Relaxed structures: MoB2

In MoB2, every Mo atom was replaced by Nb or Ta. Each began in the structure of MoB2, and the atoms and the lattice relaxed within its symmetry.

MoB2 (P6/mmm), relaxed in rev-vdW-DF2 (CP2K):
{"group": "P6/mmm", "cell": {"a": 3.02, "c": 3.356}, "sites": [["B", "2d", "1/3", "2/3", 0.5], ["Mo", "1a", 0, 0, 0]]}

TaB2 (P6/mmm), held on the lattice of MoB2, relaxed in r2SCAN (VASP):
{"group": "P6/mmm", "cell": {"a": 3.02, "c": 3.325}, "sites": [["B", "2d", "1/3", "2/3", 0.5], ["Ta", "1a", 0, 0, 0]]}

TaB2 (P6/mmm), held on the lattice of MoB2, relaxed in PBEsol (VASP):
{"group": "P6/mmm", "cell": {"a": 3.02, "c": 3.282}, "sites": [["B", "2d", "1/3", "2/3", 0.5], ["Ta", "1a", 0, 0, 0]]}

TaB2 (P6/mmm), held on the lattice of MoB2, relaxed in LDA (GPAW):
{"group": "P6/mmm", "cell": {"a": 2.993, "c": 3.265}, "sites": [["B", "2d", "1/3", "2/3", 0.5], ["Ta", "1a", 0, 0, 0]]}

TaB2 (P6/mmm), held on the lattice of MoB2, relaxed in rev-vdW-DF2 (CP2K):
{"group": "P6/mmm", "cell": {"a": 3.02, "c": 3.356}, "sites": [["B", "2d", "1/3", "2/3", 0.5], ["Ta", "1a", 0, 0, 0]]}
